Relaxed structures from a DFT study of interstitial Al in MoSe2 (P63/mmc)

They can include metastable forms and reference structures, such as a clean host or a free molecule. Learned potentials proposed many of the starting structures, and made any amorphous part.

A periodic cell (AlMo18Se36, charge +1), relaxed in DD-RSH-CAM:
55
Lattice="9.916 0 0 4.958 8.5875 0 0 0 13.0926" pbc="T T T"
Se 1.682 0.938 1.702
Se 4.962 0.927 1.689
Se 8.24 0.932 1.698
Se 3.317 3.784 1.69
Se 6.6 3.78 1.69
Se 9.914 3.793 1.682
Se 4.954 6.629 1.686
Se 8.268 6.641 1.682
Se 11.56 6.641 1.687
Mo 3.331 1.887 3.345
Mo 6.591 1.886 3.347
Mo 9.915 1.882 3.323
Mo 4.959 4.72 3.349
Mo 8.255 4.731 3.321
Mo 11.571 4.727 3.322
Mo 6.616 7.596 3.322
Mo 9.908 7.602 3.324
Mo 13.212 7.596 3.325
Se 1.658 0.925 4.956
Se 4.96 0.913 4.979
Se 8.265 0.924 4.96
Se 3.307 3.789 4.979
Se 6.608 3.784 4.977
Se 9.915 3.785 4.956
Se 4.96 6.649 4.959
Se 8.262 6.642 4.958
Se 11.564 6.641 4.957
Se 3.309 1.91 8.122
Se 6.611 1.909 8.121
Se 9.913 1.901 8.119
Se 4.959 4.766 8.123
Se 8.265 4.766 8.101
Se 11.567 4.762 8.1
Se 6.609 7.627 8.119
Se 9.913 7.638 8.1
Se 13.216 7.626 8.123
Mo 9.914 3.831 9.729
Mo 8.283 6.665 9.732
Mo 11.543 6.664 9.734
Mo 4.965 0.949 9.755
Mo 1.661 0.955 9.753
Mo 8.257 0.955 9.757
Mo 3.303 3.824 9.757
Mo 6.619 3.82 9.758
Mo 4.957 6.669 9.756
Se 3.313 1.91 11.392
Se 6.606 1.911 11.396
Se 9.919 1.923 11.392
Se 4.959 4.759 11.397
Se 8.273 4.771 11.389
Se 11.557 4.768 11.389
Se 6.633 7.619 11.381
Se 9.912 7.624 11.389
Se 13.192 7.614 11.377
Al 4.961 8.571 13.086
